Computed properties of Li2GaVO4 (C2/m)

Li2GaVO4 was built from Li2GaAlO4 (C2/m; itself made from LiAlO2 by substitution) by replacing Al by V.

How was it computed?
We optimised the atoms and lattice with plane-wave PBEsol, keeping the symmetry. For comparison we relaxed it with the machine-learned potential PET-OMat-S.

Computing times, on virtual CPUs of a shared Intel Xeon (Granite Rapids) server
Method | k-points | One run
PBEsol | 13×13×7 | 3.8 min on 2 CPUs
PET-OMat-S | n/a | under 1 s on 1 CPU
One run is the wall time to compute the 8-atom cell from scratch, at fixed geometry with those k-points, plus any analysis of its bands, orbitals and charges, which differs between methods.

The density of states is a broadened average over interpolated bands, and can be 20% or more from the value at the Fermi level itself. PBEsol often misses the gap of magnetic compounds like this one. Bulk Li2GaVO4 was computed with parallel spins. At its relaxed geometry under PBEsol, the lower of two antiparallel starts ends within 15 meV per magnetic atom, so the true order is left open.

What does the calculation predict?
Formation energy (eV/atom): PBEsol gives −2.136
Spin moment per atom (μB): PBEsol gives 0.25
Volume per atom (Å³): PBEsol gives 8.83, PET-OMat-S gives 9.36
Bulk modulus (GPa): PET-OMat-S gives 122
Density of states at E_F (states/eV per atom): PBEsol gives 0.34

It has no band gap in PBEsol, and the states at the Fermi level are mainly V d.

What is known of its stability?
At 0 K, PET-OMat-S finds no imaginary vibration in a supercell of 64 atoms.

Where are the atoms?
Monoclinic, C2/m (No. 12), with a = 9.740 Å, b = 2.866 Å, c = 5.131 Å, β = 99.4°
Li 4i (0.250, 0, 0.250)
O 4i (0.115, 0, 0.867), 4i (0.613, 0, 0.370)
V 2b (0, 1/2, 0)
Ga 2c (0, 0, 1/2)